Crystal record: NbMo2S3Te2Se (Cm)

NbMo2S3Te2Se was derived from NbW2S3Te3 (Cm; itself made from WS2 by substitution) by replacing 33.3% of the Te by Se in an ordered pattern, then replacing W by Mo.

r2SCAN+D3(BJ): meta-GGA DFT (our DFT code), gave the structure
HSE06+D3(BJ): hybrid DFT (our DFT code), at the r2SCAN+D3(BJ) geometry
rVV10: plane-wave DFT (our DFT code), relaxed for itself

Computing times, on virtual CPUs of a shared AMD EPYC server
Method | k-points | One run
r2SCAN+D3(BJ) (our DFT code) | 10×10×10 | 2.6 min on 4 CPUs
r2SCAN+D3(BJ) (GPAW) | 10×10×10 | not given
rVV10 (our DFT code) | 10×10×10 | 3.3 min on 2 CPUs
OFR2 (VASP) | 10×10×10 | not given
r2SCAN+rVV10+SOC (our DFT code) | 10×10×10 | 2.7 min on 8 CPUs
HSE06+D3(BJ) (our DFT code) | 10×10×10 | 2.1 min on 16 CPUs
One run is the wall time to compute the 9-atom cell from scratch, at fixed geometry with those k-points, plus any analysis of its bands, orbitals and charges, which differs between methods.

The formation energy's elemental references include the S8 molecule. HSE06+D3(BJ) tends to make a metal's bands too wide and its moments too large, so a GGA is often nearer to measurement. The density of states is a broadened average over interpolated bands, and can be 20% or more from the value at the Fermi level itself.

Formation energy (eV/atom): r2SCAN+D3(BJ) gives −0.808, rVV10 gives −0.688
Volume per atom (Å³): r2SCAN+D3(BJ) gives 21.40, rVV10 gives 22.25
Density of states at E_F (states/eV per atom): r2SCAN+D3(BJ) gives 0.31, HSE06+D3(BJ) gives 0.22, rVV10 gives 0.38

It has no band gap in r2SCAN+D3(BJ), and the states at the Fermi level are mainly Mo d and Nb d. It has none in HSE06+D3(BJ) either.

The crystal is monoclinic (Cm). Its primitive cell in POSCAR format:
NbMo2S3Te2Se
1.0
-3.3794 0 0
1.6897 -3.5255 5.5619
1.6897 6.6569 5.6663
S Nb Se Te Mo
3 1 1 2 2
Direct
0.8935 0.2507 0.5362
0.6825 0.7859 0.579
0.5445 0.2319 0.8571
0.0012 0.0114 0.991
0.2282 0.2586 0.1979
0.9977 0.7325 0.2629
0.3076 0.7117 0.9036
0.6839 0.0212 0.3466
0.3356 0.0144 0.6569